Relaxed structures from a DFT study of interstitial Pd in PbZrO3 (Pbam)

They can include metastable forms and reference structures, such as a clean host or a free molecule. Learned potentials proposed many of the starting structures, and made any amorphous part.

A periodic cell (O48Pb16PdZr16, charge +2), relaxed in r2SCAN:
81
Lattice="-5.9157 0 8.2202 5.9157 0 8.2202 0 11.8259 0" pbc="T T T"
O 0.117 2.924 1.884
O -0.271 9.108 1.868
Zr -1.428 7.392 2.044
Zr 1.439 4.545 2.08
O 0.08 6.017 2.184
O 0.11 0.094 2.295
O -1.431 1.786 4.11
O 1.652 4.147 4.131
Pb -1.775 4.418 4.072
Pb 1.821 7.423 4.141
O -1.61 7.786 4.099
O 1.296 9.99 4.095
Pb -1.137 10.268 4.14
Pb 1.35 1.582 4.749
O -2.87 5.841 5.797
O 3.035 5.876 5.82
O 0.001 0.003 5.894
O 0.062 6 6.049
O 2.931 11.818 6.024
Zr -1.542 1.44 6.128
Zr -1.438 7.375 6.142
Zr -4.39 10.257 6.128
O -2.986 11.806 6.071
Zr 4.373 1.453 6.16
Zr 1.418 4.53 6.182
Zr 1.521 10.307 6.165
O 2.733 8.681 6.327
O -0.243 9.057 6.335
O 0.149 2.876 6.404
O -2.848 3.027 6.438
O 3.073 3.044 6.354
O -3.162 8.68 6.358
Pb -4.604 1.363 7.58
Pb -1.789 4.38 8.148
O -1.194 1.148 8.215
O 4.706 1.187 8.187
Pb 4.176 4.328 8.208
O -4.136 4.819 8.213
O 1.816 4.814 8.22
O -1.781 7.07 8.21
O 4.151 7.1 8.214
Pb -4.174 7.393 8.198
Pb 1.733 7.42 8.224
Pb -1.218 10.306 8.188
Pb 4.697 10.377 8.212
O -4.728 10.569 8.189
O 1.188 10.601 8.209
Pb 1.191 1.505 8.31
O 0.114 2.91 10.02
O -2.911 2.958 10.034
O 3.108 3.058 9.998
O -3.181 8.669 10.082
O 2.712 8.66 10.087
O -0.257 9.076 10.1
Zr -4.413 10.259 10.248
Pd -4.36 1.496 10.263
Zr -1.437 1.455 10.274
Zr 4.376 1.466 10.279
Zr 1.442 4.466 10.27
Zr -1.404 7.36 10.254
Zr 1.557 10.341 10.251
O 3.047 11.744 10.347
O 0.138 6.031 10.417
O -2.952 11.806 10.372
O 0.107 0.085 10.539
O -2.846 5.828 10.615
O 3.041 5.872 10.644
Pb 1.788 7.365 12.234
Pb 1.16 1.48 12.274
O -1.345 1.786 12.312
O 1.681 4.086 12.309
O -1.627 7.764 12.317
O 1.296 10.012 12.302
Pb -1.148 10.197 12.294
Pb -1.783 4.451 12.406
O 0.085 0.09 14.087
O 0.069 5.997 14.211
Zr 1.426 4.496 14.354
Zr -1.413 7.386 14.394
O 0.096 2.928 14.478
O -0.257 9.087 14.514

A periodic cell (O48Pb16PdZr16, charge +4), relaxed in r2SCAN:
81
Lattice="-5.9157 0 8.2202 5.9157 0 8.2202 0 11.8259 0" pbc="T T T"
O -0.194 9.039 1.831
O 0.215 2.786 1.907
Zr 1.445 4.474 2.031
Zr -1.416 7.381 2.076
O 0.033 5.932 2.238
O -0.01 0.028 2.517
Pd 2.95 0.019 4.109
Pb 0.874 1.711 4.112
O -1.343 1.91 4.109
O 1.626 3.914 4.108
Pb -1.797 4.513 4.112
Pb 1.793 7.409 4.11
O -1.665 7.717 4.108
O 1.699 10.225 4.108
Pb -1.336 10.496 4.103
O 2.953 5.917 5.641
O -0.015 0.023 5.705
O -2.962 0.009 5.84
O -2.961 5.923 5.855
O 0.03 5.93 5.974
O 2.951 0.013 6.14
Zr -1.418 7.383 6.14
Zr -1.566 1.473 6.206
Zr 4.481 1.54 6.239
Zr 1.446 4.475 6.186
Zr 1.434 10.297 6.235
Zr -4.363 10.366 6.205
O 0.217 2.785 6.306
O -2.795 3.073 6.424
O -3.12 8.774 6.43
O -0.189 9.033 6.391
O 3.166 3.104 6.464
O 2.748 8.74 6.461
Pb 1.292 1.562 8.129
Pb 4.615 10.27 8.129
O -1.182 1.092 8.193
O 4.735 1.091 8.244
Pb -1.743 4.416 8.163
O -4.148 4.783 8.229
O 1.768 4.79 8.207
O -1.772 7.053 8.229
O 4.143 7.059 8.21
Pb -4.173 7.42 8.158
O -4.74 10.748 8.197
O 1.178 10.746 8.24
Pb -4.62 1.565 8.309
Pb 4.171 4.418 8.271
Pb 1.742 7.421 8.28
Pb -1.299 10.271 8.307
O 0.176 2.821 10.035
O -2.751 3.103 9.971
O 3.116 3.069 10.007
O -3.168 8.741 9.975
O 2.79 8.769 10.015
O -0.222 9.053 10.129
Zr -1.434 1.541 10.199
Zr 4.353 1.477 10.231
Zr -4.482 10.297 10.202
Zr 1.557 10.37 10.233
O -2.961 0.012 10.298
Zr 1.414 4.457 10.297
Zr -1.449 7.361 10.255
O -0.03 5.913 10.453
O 2.965 0.002 10.597
O 2.956 5.923 10.582
O 0.022 0.009 10.715
O -2.962 5.917 10.796
Pb 1.326 1.337 12.335
O -1.702 1.627 12.329
O 1.661 4.126 12.328
Pb -1.799 4.423 12.329
Pb 1.797 7.334 12.322
O -1.627 7.894 12.329
O 1.337 9.943 12.328
Pb -0.895 10.119 12.321
O 0.017 0.006 13.938
O -0.034 5.909 14.209
Zr 1.413 4.458 14.36
Zr -1.448 7.363 14.402
O -0.218 9.051 14.534
O 0.182 2.814 14.616

A periodic cell (O48Pb16PdZr16), relaxed in r2SCAN:
81
Lattice="-5.9157 0 8.2202 5.9157 0 8.2202 0 11.8259 0" pbc="T T T"
O -0.205 9.007 1.737
O 0.165 2.851 1.862
Zr 1.423 4.492 2.032
Zr -1.434 7.409 2.05
Zr 1.467 10.349 2.099
O 0.013 5.959 2.183
O -0.039 0.004 2.427
O -1.523 1.799 4.109
Pb 0.947 1.764 4.106
O 1.639 4.19 4.108
Pb -1.826 4.482 4.103
Pb 1.77 7.395 4.114
O -1.635 7.786 4.109
O 1.057 9.779 4.108
Pb -1.242 10.419 4.107
O -0.039 0.003 5.791
O -2.941 5.904 5.751
O 2.997 5.879 5.866
O 0.021 5.965 6.033
O -2.953 0.001 6.146
Zr 1.466 10.35 6.117
O 2.961 -0.001 6.207
Zr -1.562 1.478 6.197
Zr 1.423 4.49 6.184
Zr -1.433 7.409 6.168
Zr -4.363 10.37 6.207
O 2.739 8.72 6.32
O 0.163 2.853 6.356
O 3.129 3.073 6.397
O -3.154 8.722 6.422
O -2.796 3.092 6.464
O -0.207 9.008 6.48
O -1.148 1.145 8.225
O 4.768 1.145 8.213
Pb 1.252 1.506 8.169
Pb 4.168 4.393 8.178
O -4.135 4.817 8.215
O 1.78 4.815 8.222
O -1.797 7.062 8.216
O 4.12 7.061 8.221
Pb 1.722 7.463 8.183
Pb 4.676 10.337 8.189
O -4.758 10.669 8.243
O 1.158 10.669 8.194
Pb -4.662 1.508 8.265
Pb -1.747 4.391 8.255
Pb -4.194 7.462 8.257
Pb -1.239 10.339 8.253
O 0.181 2.855 9.953
O -2.782 3.078 10.04
O 3.125 3.098 9.977
O 2.768 8.729 10.009
O -3.172 8.726 10.115
O -0.18 9.002 10.087
O -2.954 0.002 10.23
Zr 4.354 1.479 10.239
Zr 1.554 10.37 10.231
O 2.964 0.001 10.292
Zr -1.46 1.509 10.279
Zr 1.431 4.441 10.272
Zr -1.428 7.351 10.251
O 0.014 5.914 10.402
O 0.051 0.025 10.62
O -2.928 5.888 10.572
O 2.97 5.91 10.686
Pd -2.916 0.048 12.329
Pb 1.211 1.395 12.328
O -1.142 1.99 12.329
O 1.639 4.051 12.328
Pb -1.787 4.494 12.324
Pb 1.827 7.38 12.334
O -1.616 7.636 12.329
Pb -0.956 10.047 12.331
O 1.493 10.055 12.328
O 0.05 0.025 14.034
O 0.022 5.92 14.254
Zr -1.461 1.509 14.378
Zr 1.432 4.439 14.384
Zr -1.426 7.348 14.407
O -0.183 9.004 14.569
O 0.179 2.856 14.705

A periodic cell (O48Pb16PdZr16, charge -2), relaxed in r2SCAN:
81
Lattice="-5.9157 0 8.2202 5.9157 0 8.2202 0 11.8259 0" pbc="T T T"
O -0.32 3.256 1.83
O -0.097 8.897 1.789
Pd 1.224 1.485 1.946
Zr -1.397 7.381 2.017
O -0.296 11.564 2.178
O 0.043 5.949 2.317
Pb -1.265 4.382 3.796
Pb 1.685 7.311 3.921
O -1.278 1.762 4.099
O 1.303 4.1 4.122
O -1.69 7.739 4.091
O 1.305 10.136 4.093
Pb -1.15 10.383 4.111
Pb 1.498 1.596 4.559
O -3.075 5.996 5.846
O 2.802 6.04 5.937
O -0.07 11.758 5.925
O -0.114 5.844 6.019
O 2.943 11.801 5.992
Zr -1.482 1.482 6.083
Zr -1.419 7.392 6.148
O -2.965 11.821 6.08
Zr 4.382 1.444 6.168
Zr 1.463 4.5 6.168
Zr 1.528 10.322 6.185
O 3.029 3.065 6.332
O -0.069 8.889 6.324
O -2.934 2.99 6.359
O -3.077 8.771 6.402
O 0.013 2.914 6.549
O 2.873 8.822 6.509
Pb -4.42 1.418 7.559
Pb 4.493 4.335 7.976
Pb -1.597 4.451 8.098
Pb 1.802 7.421 8.128
O -1.327 1.137 8.242
O 4.406 1.265 8.227
O -4.206 4.719 8.233
O 1.583 4.706 8.238
O -1.763 7.05 8.215
O 4.144 7.052 8.236
Pb -4.231 7.479 8.184
Pb -1.305 10.417 8.232
O -4.62 10.559 8.206
O 1.178 10.654 8.229
Pb 1.118 1.578 8.296
Pb 4.788 10.345 8.26
O 2.796 8.753 10.042
O 0.127 2.761 10.117
O -2.406 3.474 10.144
O -3.231 8.628 10.094
O -0.238 9.03 10.127
Zr 4.317 1.467 10.237
Zr -4.357 4.308 10.225
Zr -1.751 1.443 10.269
Zr 1.466 4.468 10.251
Zr -1.481 7.4 10.255
Zr 1.516 10.342 10.253
Zr -4.359 10.428 10.264
O -2.467 11.244 10.323
O 2.844 2.909 10.351
O -0.152 5.82 10.407
O 2.834 0.049 10.535
O 0.023 0.052 10.622
O 2.93 5.894 10.621
O -3.036 5.949 10.72
Pb 1.252 1.558 11.938
Pb -1.434 4.451 12.095
Pb -1.214 10.361 12.159
O -1.522 1.734 12.306
O 1.182 4.231 12.335
Pb 1.854 7.347 12.274
O -1.614 7.714 12.337
O 1.346 9.997 12.317
O -0.004 0.014 14.249
Zr 1.466 4.504 14.322
Zr 1.517 10.292 14.323
O -0.125 5.846 14.435
Zr -1.447 7.41 14.355
O -0.017 2.976 14.709
O -0.077 8.897 14.678

A periodic cell (O48Pb16PdZr16, charge -4), relaxed in r2SCAN:
81
Lattice="-5.9157 0 8.2202 5.9157 0 8.2202 0 11.8259 0" pbc="T T T"
O -0.266 9.07 1.881
O -0.001 3.016 1.96
Zr 1.431 4.461 2.032
Zr -1.415 7.402 2.003
Zr -1.517 1.498 2.123
O 0.085 6.021 2.249
O 0.052 0.058 2.305
Pb 1.751 7.41 4.038
Pb -1.306 10.247 3.968
O -2.219 1.595 4.092
Pb 0.941 1.713 4.102
O 1.665 4.1 4.128
O -1.673 7.795 4.112
O 1.089 9.743 4.105
Pb -1.83 4.499 4.176
Pd 3.042 0.187 4.273
O -3.017 5.959 5.709
O 2.934 5.94 5.838
O -0.103 5.831 5.975
Zr 1.578 10.407 6.041
O -0.106 11.709 5.984
Zr -1.485 1.5 6.052
Zr 4.425 1.502 6.241
Zr 1.431 4.513 6.207
Zr -1.44 7.407 6.185
O -3.034 0.097 6.382
O -2.707 3.173 6.414
O 3.219 3.19 6.436
O -0.028 8.811 6.384
O 2.869 8.794 6.378
O 0.225 2.86 6.464
O -3.013 8.85 6.544
O 2.882 0.121 6.588
Pb -1.296 10.539 8.03
Pb -4.464 1.215 8.142
Pb 1.591 7.757 8.141
O -1.15 1.295 8.179
O -4.19 4.801 8.215
O 1.739 4.793 8.241
O -1.769 7.015 8.217
O 4.237 7.065 8.218
Pb -4.218 7.638 8.229
O 1.285 10.378 8.203
O -4.794 10.566 8.235
O 4.773 1.263 8.267
Pb 1.215 1.501 8.256
Pb -1.713 4.258 8.276
Pb 4.158 4.362 8.284
Pb 4.638 10.497 8.302
O -2.897 11.76 9.548
O 3.028 3.022 9.929
O -2.86 3.019 9.962
O 0.077 2.907 10.073
O 2.725 8.644 10.071
O -3.204 8.703 10.089
O -0.132 8.9 10.053
O 3.115 11.662 10.107
Zr -1.44 7.356 10.242
Zr -1.614 1.381 10.316
Zr 1.395 4.434 10.266
Zr 1.51 10.38 10.285
O 0.045 0.024 10.449
Zr -4.291 10.485 10.42
O 0.045 5.953 10.49
O -2.906 5.845 10.613
O 3.017 5.857 10.698
Pb 1.804 7.414 12.188
O -1.251 1.923 12.348
O 1.661 4.032 12.327
O -1.676 7.737 12.316
Pb -1.016 10.152 12.269
O 2.082 10.177 12.336
Pb 1.223 1.605 12.386
Pb -1.79 4.415 12.411
O -0.093 5.813 14.184
O 0.001 11.818 14.189
Zr 1.479 10.344 14.31
Zr 1.414 4.473 14.424
Zr -1.433 7.38 14.397
O 0.24 2.823 14.519
O 0.027 8.8 14.569

A periodic cell (O48Pb16PdZr16, charge -3, atomic moments summing to 0.6 μB), relaxed in r2SCAN:
81
Lattice="-5.9157 0 8.2202 5.9157 0 8.2202 0 11.8259 0" pbc="T T T"
O -0.282 9.092 1.892
O 0.018 2.978 1.997
Zr 1.421 4.468 2.039
Zr -1.417 7.41 2.012
O 0.084 6.025 2.24
O 0.044 0.074 2.389
Pb -1.27 10.261 3.952
O -2.05 1.619 4.091
Pb 0.979 1.716 4.088
O 1.688 4.125 4.13
Pb 1.743 7.421 4.06
O -1.68 7.787 4.11
O 1.057 9.744 4.1
Pb -1.833 4.501 4.173
Pd 3.073 0.19 4.288
O -3.007 5.95 5.729
O 2.952 5.923 5.882
O -0.091 5.851 5.974
Zr 1.555 10.41 6.04
O -0.1 11.721 5.952
Zr -1.488 1.501 6.09
Zr -4.407 10.372 6.148
Zr 4.451 1.516 6.248
Zr 1.42 4.519 6.2
Zr -1.442 7.413 6.175
O 2.856 8.784 6.326
O -3.021 0.101 6.383
O -2.724 3.154 6.441
O 3.2 3.158 6.436
O -0.031 8.814 6.372
O 0.197 2.876 6.468
O 2.933 0.081 6.56
O -3.015 8.859 6.551
Pb 1.622 7.736 8.11
Pb -1.303 10.525 8.055
Pb -4.462 1.285 8.173
O -1.129 1.26 8.191
Pb 1.211 1.554 8.248
O -4.193 4.801 8.222
O 1.737 4.788 8.24
O -1.777 7.032 8.218
O 4.219 7.096 8.217
Pb -4.189 7.603 8.247
O 1.284 10.36 8.183
Pb 4.63 10.47 8.247
O -4.827 10.599 8.25
O 4.825 1.209 8.258
Pb -1.732 4.279 8.293
Pb 4.124 4.416 8.256
O -2.892 11.746 9.539
O 3.022 3.009 9.907
O -2.873 2.992 9.97
O 0.086 2.896 10.06
O 2.712 8.639 10.088
O -3.203 8.714 10.108
O -0.154 8.934 10.137
O 3.114 11.67 10.108
Zr -1.435 7.342 10.239
Zr 1.531 10.396 10.236
Zr -1.604 1.375 10.31
Zr 4.376 1.498 10.293
Zr 1.399 4.434 10.277
Zr -4.31 10.491 10.405
O 0.048 0.006 10.483
O 0.054 5.956 10.479
O -2.896 5.831 10.58
O 3.031 5.842 10.678
Pb 1.799 7.446 12.171
O -1.22 1.913 12.349
O 1.667 4.033 12.328
O -1.691 7.684 12.315
Pb -1.056 10.078 12.253
O 1.833 10.157 12.332
Pb 1.208 1.57 12.392
Pb -1.792 4.435 12.41
O 0.01 11.812 14.127
O -0.084 5.817 14.203
Zr 1.425 4.474 14.421
Zr -1.418 7.376 14.397
O 0.251 2.812 14.528
O -0.006 8.855 14.521

A periodic cell (O48Pb16PdZr16, charge -1, atomic moments summing to 0.6 μB), relaxed in r2SCAN:
81
Lattice="-5.9157 0 8.2202 5.9157 0 8.2202 0 11.8259 0" pbc="T T T"
O -0.215 8.993 1.724
O 0.171 2.854 1.867
Zr 1.426 4.497 2.03
Zr -1.442 7.407 2.044
Zr 1.469 10.338 2.125
O 0.013 5.963 2.186
O -0.048 11.817 2.394
O -1.55 1.782 4.109
Pb 0.995 1.798 4.104
O 1.621 4.21 4.108
Pb -1.831 4.466 4.105
Pb 1.76 7.381 4.111
O -1.655 7.796 4.108
O 0.948 9.73 4.106
Pb -1.281 10.413 4.106
O -2.945 5.908 5.744
O -0.055 11.809 5.83
O 2.981 5.895 5.88
O 0.016 5.963 6.03
Zr 1.469 10.339 6.089
O 2.961 0.001 6.193
Zr -1.55 1.471 6.199
Zr 1.426 4.493 6.187
Zr -1.44 7.406 6.172
Zr -4.371 10.374 6.202
O -2.95 11.823 6.18
O 2.732 8.703 6.321
O 0.17 2.852 6.353
O 3.152 3.105 6.358
O -3.16 8.719 6.428
O -2.788 3.095 6.461
O -0.21 8.987 6.491
O -1.17 1.166 8.243
O 4.75 1.163 8.197
Pb -4.691 1.485 8.232
Pb 1.22 1.482 8.21
Pb 4.179 4.364 8.164
O -4.132 4.811 8.217
O 1.785 4.809 8.22
O -1.797 7.057 8.216
O 4.12 7.053 8.22
Pb 1.718 7.473 8.17
Pb -1.227 10.372 8.227
Pb 4.684 10.369 8.206
O -4.75 10.66 8.243
O 1.169 10.658 8.192
Pb -1.734 4.361 8.273
Pb -4.196 7.47 8.265
O 0.183 2.876 9.934
O 3.128 3.095 9.98
O 2.757 8.72 10.003
O -2.764 3.107 10.079
O -3.184 8.705 10.116
O -0.189 9.004 10.093
Zr 4.365 1.469 10.237
Zr -1.429 7.35 10.246
Zr 1.544 10.371 10.236
O -2.95 11.821 10.245
Zr -1.478 1.503 10.348
Zr 1.436 4.439 10.265
O 2.973 11.815 10.257
O 0.01 5.909 10.404
O 0.071 0.05 10.599
O -2.938 5.901 10.557
O 2.969 5.91 10.693
Pd -2.955 0.005 12.329
Pb 1.27 1.424 12.33
O -0.956 2.107 12.331
O 1.654 4.044 12.329
Pb -1.762 4.499 12.325
Pb 1.83 7.394 12.333
O -1.612 7.625 12.329
Pb -0.999 10.031 12.333
O 1.539 10.059 12.328
O 0.064 0.041 14.051
Zr -1.477 1.504 14.313
O 0.012 5.908 14.253
Zr 1.438 4.437 14.392
Zr -1.43 7.346 14.411
O -0.191 9.002 14.561
O 0.188 2.871 14.726

A periodic cell (O48Pb16PdZr16, charge +1, atomic moments summing to 1 μB), relaxed in r2SCAN:
81
Lattice="-5.9157 0 8.2202 5.9157 0 8.2202 0 11.8259 0" pbc="T T T"
O -0.181 9.007 1.771
O 0.175 2.843 1.871
Zr 1.426 4.496 2.026
Zr -1.429 7.406 2.063
O 0.005 5.945 2.189
O -0.034 -0.001 2.406
O -1.435 1.831 4.109
Pb 0.947 1.809 4.107
O 1.612 4.163 4.108
Pb -1.819 4.496 4.102
Pb 1.802 7.393 4.112
O -1.634 7.766 4.109
O 1.346 10.009 4.108
Pb -1.192 10.48 4.109
O -0.033 -0.001 5.813
O -2.946 5.907 5.773
O 2.971 5.907 5.79
O 0.014 5.953 6.029
O -2.95 11.821 6.008
O 2.962 0.001 6.226
Zr -1.562 1.472 6.188
Zr 4.445 1.513 6.199
Zr 1.427 4.495 6.19
Zr -1.427 7.405 6.155
Zr 1.465 10.33 6.199
Zr -4.359 10.369 6.189
O 0.171 2.846 6.347
O -2.803 3.083 6.449
O 3.13 3.088 6.414
O -3.145 8.731 6.421
O 2.759 8.729 6.388
O -0.185 9.01 6.445
O -1.164 1.138 8.203
O 4.752 1.138 8.234
Pb 1.245 1.527 8.154
Pb -1.743 4.394 8.211
Pb 4.173 4.393 8.223
O -4.132 4.813 8.213
O 1.784 4.812 8.223
O -1.792 7.047 8.213
O 4.124 7.045 8.224
Pb -4.184 7.441 8.212
Pb 1.732 7.44 8.227
Pb 4.665 10.323 8.161
O -4.756 10.686 8.203
O 1.159 10.687 8.234
Pb -4.669 1.53 8.278
Pb -1.25 10.326 8.279
O 0.165 2.848 9.976
O -2.781 3.093 10.025
O 3.12 3.089 9.993
O -3.152 8.735 10.049
O 2.778 8.738 10.011
O -0.188 9.007 10.098
O -2.954 0.003 10.211
Zr -1.47 1.513 10.238
Zr 4.354 1.471 10.248
Zr -1.431 7.349 10.243
Zr -4.45 10.33 10.238
Zr 1.558 10.369 10.249
Zr 1.424 4.438 10.283
O -0.002 5.906 10.41
O 2.965 11.823 10.429
O 0.043 0.029 10.622
O -2.951 5.913 10.647
O 2.963 5.913 10.665
Pd -2.957 0.005 12.329
Pb 1.188 1.357 12.327
O -1.349 1.834 12.329
O 1.63 4.069 12.328
Pb -1.798 4.475 12.324
Pb 1.819 7.361 12.334
O -1.613 7.675 12.329
Pb -0.953 10.026 12.329
O 1.425 10.008 12.328
O 0.044 0.029 14.034
O 0.008 5.913 14.247
Zr 1.425 4.438 14.373
Zr -1.43 7.348 14.414
O -0.191 9.01 14.558
O 0.161 2.851 14.683

A periodic cell (O48Pb16PdZr16, charge +3, atomic moments summing to 0.9 μB), relaxed in r2SCAN:
81
Lattice="-5.9157 0 8.2202 5.9157 0 8.2202 0 11.8259 0" pbc="T T T"
O 0.132 2.913 1.876
O -0.28 9.12 1.867
Zr -1.429 7.394 2.042
Zr 1.443 4.554 2.083
O 0.073 6.012 2.187
O 0.12 0.107 2.293
O -1.435 1.782 4.12
O 1.655 4.133 4.124
Pb -1.769 4.427 4.067
Pb 1.817 7.439 4.142
O -1.609 7.779 4.1
O 1.279 9.983 4.088
Pb -1.152 10.249 4.131
Pb 1.274 1.583 4.701
O 0.005 0.025 5.843
O -2.853 5.82 5.817
O 3.03 5.885 5.807
O 2.857 0.065 5.963
O 0.066 5.997 6.038
Zr 4.343 1.463 6.14
Zr -1.432 7.377 6.143
Zr -4.398 10.24 6.133
Zr -1.576 1.442 6.155
Zr 1.436 4.537 6.175
Zr 1.516 10.304 6.161
O -3.018 11.824 6.157
O 0.191 2.829 6.335
O 3.084 3.058 6.336
O 2.743 8.696 6.317
O -0.244 9.073 6.33
O -3.155 8.68 6.363
O -2.883 2.993 6.499
Pb -4.669 1.322 7.587
O -1.148 1.146 8.212
O 4.697 1.17 8.183
Pb 4.18 4.34 8.207
Pb -1.8 4.399 8.164
O -4.125 4.843 8.222
O 1.811 4.804 8.218
O -1.775 7.063 8.211
O 4.145 7.098 8.213
Pb -4.173 7.39 8.201
Pb 1.735 7.42 8.219
Pb -1.225 10.315 8.2
Pb 4.68 10.367 8.218
O -4.751 10.586 8.194
O 1.191 10.621 8.202
Pb 1.224 1.488 8.304
O 0.134 2.895 10.036
O -2.908 2.952 10.029
O 3.119 3.065 10.004
O -3.174 8.672 10.081
O 2.706 8.653 10.092
O -0.254 9.081 10.109
Pd -4.35 1.496 10.239
Zr -4.41 10.254 10.245
Zr 1.557 10.343 10.247
Zr -1.416 1.457 10.27
Zr 4.366 1.466 10.282
Zr 1.447 4.464 10.273
Zr -1.398 7.358 10.251
O 3.047 11.744 10.343
O 0.143 6.032 10.42
O -2.954 11.816 10.356
O 0.109 0.08 10.539
O -2.834 5.82 10.617
O 3.044 5.872 10.651
Pb 1.783 7.366 12.224
Pb 1.185 1.487 12.277
O -1.3 1.79 12.312
O 1.676 4.079 12.32
O -1.619 7.765 12.316
O 1.297 10.032 12.308
Pb -1.146 10.174 12.269
Pb -1.777 4.45 12.397
O 0.111 0.125 14.142
O 0.06 5.977 14.22
Zr 1.435 4.493 14.358
Zr -1.41 7.383 14.394
O -0.251 9.083 14.515
O 0.126 2.893 14.551

A periodic cell (O48Pb16PdZr16, charge -4), relaxed in r2SCAN:
81
Lattice="-5.9157 0 8.2202 5.9157 0 8.2202 0 11.8259 0" pbc="T T T"
O 0.208 0.106 1.776
O 0.227 6.17 1.865
O -0.174 9.041 1.946
Zr -1.515 1.429 2.168
O -0.068 3.056 2.167
Zr 1.531 4.323 2.217
Pb 0.834 1.067 4.088
O -2.174 2.003 4.098
Pb -1.656 4.375 4.106
O 0.904 4.961 4.096
Pb 1.284 7.218 4.094
O -1.173 7.477 4.101
Pb -1.372 9.959 4.112
O 1.275 10.501 4.093
O 3.104 5.83 5.801
O -3.041 8.775 5.77
Zr -1.537 1.433 6.028
O -0.041 3.032 6.049
Zr 1.532 4.333 5.983
O -2.848 5.849 5.968
O 2.884 8.762 5.996
O -2.902 11.763 6.018
Zr 4.342 1.45 6.149
Zr -1.466 7.33 6.217
O -0.169 9.041 6.195
Zr -4.419 10.323 6.154
Zr 1.512 10.257 6.191
O 0.213 6.145 6.337
O 0.168 0.114 6.359
O 3.128 11.649 6.38
O -2.935 3.014 6.451
O 2.926 2.91 6.737
Pb 4.477 10.347 8.008
Pb 1.172 1.343 8.139
O -1.248 1.601 8.147
Pb 1.45 7.131 8.126
Pb -4.773 1.363 8.206
Pb -1.758 4.055 8.158
O 1.701 4.774 8.161
O 4.133 7.409 8.192
O -1.689 7.559 8.244
O -4.096 10.196 8.187
O 1.64 10.214 8.247
O 4.661 1.632 8.29
Pb 4.161 4.075 8.302
O -4.223 4.734 8.276
Pb -4.494 7.096 8.263
Pb -1.49 10.26 8.319
O -2.999 2.871 9.713
O 0.199 0.175 10.047
O 2.934 2.989 9.986
O 0.281 6.221 10.11
O -0.296 9.198 10.117
O -2.673 11.554 10.133
Zr 1.441 4.464 10.228
Zr 4.442 7.342 10.198
Zr -4.399 10.244 10.217
Zr -1.538 1.418 10.267
O -0.021 3.035 10.321
Zr -1.46 7.384 10.314
Zr 1.504 10.361 10.268
O 3.078 11.721 10.406
O 3.099 5.82 10.517
O -3.083 8.698 10.499
O -2.779 5.806 10.585
O 2.828 8.747 10.639
Pb 1.32 1.691 12.245
Pb -1.379 10.2 12.215
O -1.113 1.082 12.337
Pd -2.937 2.517 12.296
O 1.658 4.223 12.33
Pb -1.455 4.671 12.311
Pb 1.608 7.429 12.311
O -1.04 7.773 12.333
O 1.058 10.277 12.334
Zr -1.458 7.382 14.347
O 0.022 2.952 14.364
Zr 1.439 4.431 14.415
O 0.218 6.124 14.566
O 0.056 0.018 14.734
O -0.163 9.042 14.677

A periodic cell (O48Pb16PdZr16, charge +4), relaxed in HSE06:
81
Lattice="-5.9157 0 8.2202 5.9157 0 8.2202 0 11.8259 0" pbc="T T T"
O 0.23 2.774 1.921
O -0.182 9.031 1.858
Zr 1.434 4.475 2.033
Zr -1.402 7.374 2.077
O 0.028 5.921 2.224
O -0.011 0.023 2.507
Pd 2.944 0.026 4.109
Pb 0.868 1.718 4.113
O -1.307 1.891 4.109
O 1.622 3.896 4.108
Pb -1.83 4.505 4.111
Pb 1.826 7.406 4.111
O -1.663 7.677 4.109
O 1.694 10.261 4.108
Pb -1.299 10.514 4.103
O -0.015 0.02 5.714
O 2.951 5.913 5.654
O -2.959 0.006 5.862
O -2.96 5.923 5.877
O 0.028 5.921 5.989
O 2.949 0.018 6.123
Zr -1.403 7.375 6.14
Zr -1.57 1.467 6.199
Zr 4.476 1.542 6.243
Zr 1.435 4.476 6.183
Zr 1.441 10.298 6.237
Zr -4.361 10.373 6.196
O 0.232 2.774 6.292
O -2.793 3.066 6.4
O 2.748 8.745 6.449
O -3.124 8.778 6.404
O -0.179 9.026 6.364
O 3.166 3.1 6.458
Pb 1.254 1.584 8.135
Pb -4.128 7.445 8.15
Pb 4.655 10.243 8.133
O -1.188 1.128 8.188
O 4.729 1.127 8.249
Pb -1.787 4.396 8.155
O -4.16 4.737 8.231
O 1.756 4.744 8.205
O -1.761 7.1 8.231
O 4.154 7.106 8.207
O -4.735 10.712 8.194
O 1.183 10.709 8.243
Pb -4.659 1.586 8.301
Pb 4.128 4.397 8.28
Pb 1.786 7.445 8.289
Pb -1.259 10.245 8.304
O -2.749 3.1 9.978
O 3.12 3.065 10.032
O -3.167 8.746 9.987
O 2.788 8.776 10.039
O 0.168 2.83 10.062
O -0.232 9.057 10.139
Zr -1.44 1.542 10.195
Zr 4.349 1.471 10.238
Zr -4.474 10.298 10.199
Zr 1.558 10.377 10.242
O -2.965 0.018 10.314
Zr 1.4 4.465 10.298
Zr -1.437 7.357 10.261
O -0.03 5.918 10.439
O 2.967 0.001 10.575
O 2.956 5.925 10.561
O 0.029 0.023 10.692
O -2.964 5.913 10.783
Pb 1.289 1.315 12.335
O -1.701 1.596 12.329
O 1.659 4.167 12.328
Pb -1.827 4.425 12.328
Pb 1.827 7.347 12.324
O -1.627 7.887 12.329
O 1.302 9.969 12.328
Pb -0.903 10.11 12.321
O 0.025 0.021 13.962
O -0.031 5.917 14.221
Zr 1.4 4.466 14.359
Zr -1.436 7.359 14.397
O -0.23 9.056 14.523
O 0.171 2.825 14.59
